Relaxed structures: Al2BiSbO8

One point defect at a time was put into Al2BiSbO8: Al vacancy; Sb-on-Al antisite. The perfect cell has 24 atoms. Its lattice was held, and the atoms relaxed.

Al2BiSbO8 (Cmmm), relaxed in BEEF-vdW (VASP):
{"group": "Cmmm", "cell": {"a": 6.457, "b": 6.576, "c": 6.274}, "sites": [["Al", "4l", 0, 0.5, 0.2583], ["Bi", "2a", 0, 0, 0], ["O", "4g", 0.177, 0.5, 0], ["O", "4h", 0.1901, 0.5, 0.5], ["O", "8n", 0, 0.207, 0.2633], ["Sb", "2d", 0, 0, 0.5]]}

A neutral Al vacancy in Al2BiSbO8 (Cmmm), 24-atom cell, spin-polarized, relaxed in r2SCAN (VASP):
23
Lattice="6.376 0 0 0 -6.4826 0 -3.188 3.2413 -6.1928" pbc="T T T"
O -2.058 0 -6.151
O 2.058 0 -6.151
Bi 0 0 -6.138
O 0 -1.363 -4.559
Al 3.188 0 -4.597
O 0 1.363 -4.559
O 3.188 -1.926 -4.546
O 3.188 1.926 -4.546
Sb 3.188 -3.241 -3.077
Sb 0 0 -3.149
O 1.98 0 -3.13
O 4.396 0 -3.13
O -1.233 -3.241 -2.878
O 1.233 -3.241 -2.878
O 0 -5.118 -1.673
O 0 -1.365 -1.673
Al 3.188 0 -1.672
O 3.188 -4.579 -1.63
O 3.188 -1.904 -1.63
Al 0 -3.241 -1.462
O 2.005 0 -0.238
O 4.371 0 -0.238
Bi 0 0 -0.007

A neutral Al vacancy in Al2BiSbO8 (Cmmm), 24-atom cell, spin-polarized, relaxed in PBEsol (VASP):
23
Lattice="6.3857 0 0 0 -6.5071 0 -3.1928 3.2536 -6.2144" pbc="T T T"
O -2.066 0 -6.182
Bi 0 0 -6.153
O 2.066 0 -6.182
O 3.193 -1.926 -4.579
O 0 -1.378 -4.569
Al 3.193 0 -4.63
O 0 1.378 -4.569
O 3.193 1.926 -4.579
O 1.991 0 -3.151
O 4.394 0 -3.151
Sb 3.193 -3.254 -3.099
Sb 0 0 -3.146
O -1.26 -3.254 -2.868
O 1.26 -3.254 -2.868
O 0 -5.152 -1.656
O 0 -1.355 -1.656
Al 3.193 0 -1.684
O 3.193 -4.605 -1.622
O 3.193 -1.903 -1.622
Al 0 -3.254 -1.515
O 2.026 0 -0.236
O 4.359 0 -0.236
Bi 0 0 -0.007

A neutral Al vacancy in Al2BiSbO8 (Cmmm), 24-atom cell, spin-polarized, relaxed in BEEF-vdW (VASP):
23
Lattice="6.4567 0 0 0 -6.5763 0 -3.2283 3.2882 -6.274" pbc="T T T"
O -2.093 0 -6.238
Bi 0 0 -6.21
O 2.093 0 -6.238
Al 3.228 0 -4.669
O 3.228 -1.951 -4.614
O 0 -1.386 -4.608
O 0 1.386 -4.608
O 3.228 1.951 -4.614
Sb 0 0 -3.181
O 2.012 0 -3.181
O 4.445 0 -3.181
Sb 3.228 -3.288 -3.125
O -1.28 -3.288 -2.887
O 1.28 -3.288 -2.887
O 0 -5.204 -1.682
O 0 -1.373 -1.682
Al 3.228 0 -1.704
O 3.228 -4.654 -1.646
O 3.228 -1.922 -1.646
Al 0 -3.288 -1.523
O 2.045 0 -0.248
O 4.412 0 -0.248
Bi 0 0 -0.007

A neutral Sb-on-Al antisite in Al2BiSbO8 (Cmmm), 24-atom cell, relaxed in r2SCAN (VASP):
24
Lattice="6.376 0 0 0 -6.4826 0 -3.188 3.2413 -6.1928" pbc="T T T"
O -2.085 0 -6.158
O 2.085 0 -6.158
Sb 0 -3.241 -4.609
Al 3.188 0 -4.57
O 3.188 -1.87 -4.481
O 0 -1.308 -4.522
O 0 1.308 -4.522
O 3.188 1.87 -4.481
O -1.224 -3.241 -3.06
O 1.224 -3.241 -3.06
Sb 3.188 -3.241 -3.109
O 1.949 0 -3.1
O 4.427 0 -3.1
Sb 0 0 -3.031
O 0 -5.076 -1.694
O 3.188 -4.609 -1.704
O 3.188 -1.874 -1.704
O 0 -1.406 -1.694
Al 3.188 0 -1.689
Al 0 -3.241 -1.493
Bi 3.188 -3.241 -0.068
O 2.095 0 -0.054
O 4.281 0 -0.054
Bi 0 0 -0.004

A neutral Sb-on-Al antisite in Al2BiSbO8 (Cmmm), 24-atom cell, relaxed in PBEsol (VASP):
24
Lattice="6.3857 0 0 0 -6.5071 0 -3.1928 3.2536 -6.2144" pbc="T T T"
O -2.094 0 -6.177
O 2.094 0 -6.177
Sb 0 -3.254 -4.622
Al 3.193 0 -4.599
O 3.193 -1.885 -4.514
O 0 -1.313 -4.538
O 0 1.313 -4.538
O 3.193 1.885 -4.514
O -1.22 -3.254 -3.053
O 1.22 -3.254 -3.053
Sb 3.193 -3.254 -3.117
O 1.959 0 -3.122
O 4.427 0 -3.122
Sb 0 0 -3.041
O 0 -5.105 -1.679
O 3.193 -4.633 -1.712
O 3.193 -1.874 -1.712
O 0 -1.402 -1.679
Al 3.193 0 -1.703
Al 0 -3.254 -1.488
Bi 3.193 -3.254 -0.072
O 2.094 0 -0.061
O 4.292 0 -0.061
Bi 0 0 -0.002

A neutral Sb-on-Al antisite in Al2BiSbO8 (Cmmm), 24-atom cell, relaxed in BEEF-vdW (VASP):
24
Lattice="6.4567 0 0 0 -6.5763 0 -3.2283 3.2882 -6.274" pbc="T T T"
O -2.119 0 -6.24
O 2.119 0 -6.24
Sb 0 -3.288 -4.664
O 3.228 -1.907 -4.553
O 0 -1.33 -4.578
Al 3.228 0 -4.64
O 0 1.33 -4.578
O 3.228 1.907 -4.553
O -1.236 -3.288 -3.088
O 1.236 -3.288 -3.088
Sb 3.228 -3.288 -3.148
Sb 0 0 -3.071
O 1.978 0 -3.149
O 4.478 0 -3.149
O 0 -5.161 -1.7
O 3.228 -4.679 -1.732
O 3.228 -1.897 -1.732
O 0 -1.415 -1.7
Al 3.228 0 -1.723
Al 0 -3.288 -1.505
Bi 3.228 -3.288 -0.071
O 2.118 0 -0.055
O 4.339 0 -0.055
Bi 0 0 -0.002
